Relaxed structures: Sr2Y2AgAuSe2Te4

In Sr2Y2AgAuSe2Te4, every Sr atom was replaced by Ca or Ba. Each began in the structure of Sr2Y2AgAuSe2Te4, and the atoms and the lattice relaxed within its symmetry.

Sr2Y2AgAuSe2Te4 (Amm2), relaxed in r2SCAN (our DFT code):
{"group": "Amm2", "cell": {"a": 10.876, "b": 4.374, "c": 14.588}, "sites": [["Ag", "2b", 0.5, 0, 0.5238], ["Au", "2a", 0, 0, 0.4736], ["Se", "2a", 0, 0, 0.0814], ["Se", "2b", 0.5, 0, 0.9193], ["Sr", "2a", 0, 0, 0.7386], ["Sr", "2b", 0.5, 0, 0.2621], ["Te", "4c", 0.1941, 0, 0.3543], ["Te", "4c", 0.3047, 0, 0.6459], ["Y", "4c", 0.2464, 0, 0.0004]]}

Sr2Y2AgAuSe2Te4 (Amm2), relaxed in vdW-DF3-opt1 (Quantum ESPRESSO):
{"group": "Amm2", "cell": {"a": 10.7, "b": 4.311, "c": 14.378}, "sites": [["Ag", "2b", 0.5, 0, 0.5233], ["Au", "2a", 0, 0, 0.4749], ["Se", "2a", 0, 0, 0.0839], ["Se", "2b", 0.5, 0, 0.9175], ["Sr", "2a", 0, 0, 0.7401], ["Sr", "2b", 0.5, 0, 0.2607], ["Te", "4c", 0.1954, 0, 0.3515], ["Te", "4c", 0.3039, 0, 0.6481], ["Y", "4c", 0.2467, 0, 0.0002]]}

Ca2Y2AgAuSe2Te4 (Amm2), relaxed in PBEsol (our DFT code):
{"group": "Amm2", "cell": {"a": 10.569, "b": 4.216, "c": 14.111}, "sites": [["Ag", "2b", 0.5, 0, 0.5211], ["Au", "2a", 0, 0, 0.4773], ["Ca", "2a", 0, 0, 0.7409], ["Ca", "2b", 0.5, 0, 0.2601], ["Se", "2a", 0, 0, 0.0907], ["Se", "2b", 0.5, 0, 0.9104], ["Te", "4c", 0.1904, 0, 0.3475], ["Te", "4c", 0.3084, 0, 0.6521], ["Y", "4c", 0.2464, 0, 0.0002]]}

Ca2Y2AgAuSe2Te4 (Amm2), relaxed in vdW-DF3-opt1 (Quantum ESPRESSO):
{"group": "Amm2", "cell": {"a": 10.573, "b": 4.226, "c": 14.163}, "sites": [["Ag", "2b", 0.5, 0, 0.5199], ["Au", "2a", 0, 0, 0.4782], ["Ca", "2a", 0, 0, 0.741], ["Ca", "2b", 0.5, 0, 0.2601], ["Se", "2a", 0, 0, 0.0925], ["Se", "2b", 0.5, 0, 0.909], ["Te", "4c", 0.1909, 0, 0.3476], ["Te", "4c", 0.3084, 0, 0.6518], ["Y", "4c", 0.2463, 0, 0.0003]]}

Ba2Y2AgAuSe2Te4 (Amm2), relaxed in vdW-DF3-opt1 (Quantum ESPRESSO):
{"group": "Amm2", "cell": {"a": 10.859, "b": 4.391, "c": 14.67}, "sites": [["Ag", "2b", 0.5, 0, 0.5266], ["Au", "2a", 0, 0, 0.4712], ["Ba", "2a", 0, 0, 0.7396], ["Ba", "2b", 0.5, 0, 0.2612], ["Se", "2a", 0, 0, 0.075], ["Se", "2b", 0.5, 0, 0.9261], ["Te", "4c", 0.1995, 0, 0.3565], ["Te", "4c", 0.3001, 0, 0.6434], ["Y", "4c", 0.2471, 0, 0.0003]]}

Ca2Y2AgAuSe2Te4 (Amm2), held on the lattice of Sr2Y2AgAuSe2Te4, relaxed in r2SCAN (our DFT code):
{"group": "Amm2", "cell": {"a": 10.876, "b": 4.375, "c": 14.587}, "sites": [["Ag", "2b", 0.5, 0, 0.5196], ["Au", "2a", 0, 0, 0.4778], ["Ca", "2a", 0, 0, 0.7361], ["Ca", "2b", 0.5, 0, 0.2643], ["Se", "2a", 0, 0, 0.0882], ["Se", "2b", 0.5, 0, 0.9124], ["Te", "4c", 0.1887, 0, 0.3531], ["Te", "4c", 0.3092, 0, 0.6471], ["Y", "4c", 0.2455, 0, 0.0006]]}

Ca2Y2AgAuSe2Te4 (Amm2), held on the lattice of Sr2Y2AgAuSe2Te4, relaxed in PBEsol (our DFT code):
{"group": "Amm2", "cell": {"a": 10.692, "b": 4.299, "c": 14.335}, "sites": [["Ag", "2b", 0.5, 0, 0.5201], ["Au", "2a", 0, 0, 0.4784], ["Ca", "2a", 0, 0, 0.7384], ["Ca", "2b", 0.5, 0, 0.2623], ["Se", "2a", 0, 0, 0.0887], ["Se", "2b", 0.5, 0, 0.9122], ["Te", "4c", 0.1893, 0, 0.35], ["Te", "4c", 0.3089, 0, 0.6498], ["Y", "4c", 0.2462, 0, 0.0002]]}

Ca2Y2AgAuSe2Te4 (Amm2), held on the lattice of Sr2Y2AgAuSe2Te4, relaxed in vdW-DF3-opt1 (Quantum ESPRESSO):
{"group": "Amm2", "cell": {"a": 10.7, "b": 4.311, "c": 14.378}, "sites": [["Ag", "2b", 0.5, 0, 0.519], ["Au", "2a", 0, 0, 0.4791], ["Ca", "2a", 0, 0, 0.7383], ["Ca", "2b", 0.5, 0, 0.2624], ["Se", "2a", 0, 0, 0.0905], ["Se", "2b", 0.5, 0, 0.9108], ["Te", "4c", 0.1899, 0, 0.35], ["Te", "4c", 0.3088, 0, 0.6496], ["Y", "4c", 0.246, 0, 0.0003]]}
